Relaxed structures: CdSnGe2O4

In CdSnGe2O4, every Sn atom was replaced by Ni, Zn or Pt. Each began in the structure of CdSnGe2O4, and the atoms and the lattice relaxed within its symmetry.

CdZnGe2O4 (Cm), unstable to distortion according to a learned potential, relaxed in rev-vdW-DF2 (VASP):
{"group": "Cm", "cell": {"a": 4.782, "b": 4.42, "c": 9.677, "beta": 90.47}, "sites": [["Cd", "2a", 0.2068, 0.5, 0.2523], ["Ge", "2a", 0.1728, 0, 0.5122], ["Ge", "2a", 0.3224, 0.5, 0.987], ["O", "2a", 0.2134, 0, 0.9614], ["O", "2a", 0.2373, 0.5, 0.802], ["O", "2a", 0.239, 0, 0.3231], ["O", "2a", 0.2839, 0.5, 0.4907], ["Zn", "2a", 0.3244, 0, 0.7546]]}

CdNiGe2O4 (Cm), held on the lattice of CdSnGe2O4, spin-polarized, relaxed in rev-vdW-DF2 (VASP):
{"group": "Cm", "cell": {"a": 4.894, "b": 4.581, "c": 10.592, "beta": 98.82}, "sites": [["Cd", "2a", 0.2626, 0.5, 0.7248], ["Ge", "2a", 0.1654, 0, 0.4843], ["Ge", "2a", 0.2972, 0.5, 0.0245], ["Ni", "2a", 0.2109, 0, 0.2465], ["O", "2a", 0.1921, 0, 0.0568], ["O", "2a", 0.2819, 0, 0.6682], ["O", "2a", 0.2938, 0.5, 0.507], ["O", "2a", 0.2961, 0.5, 0.2047]]}
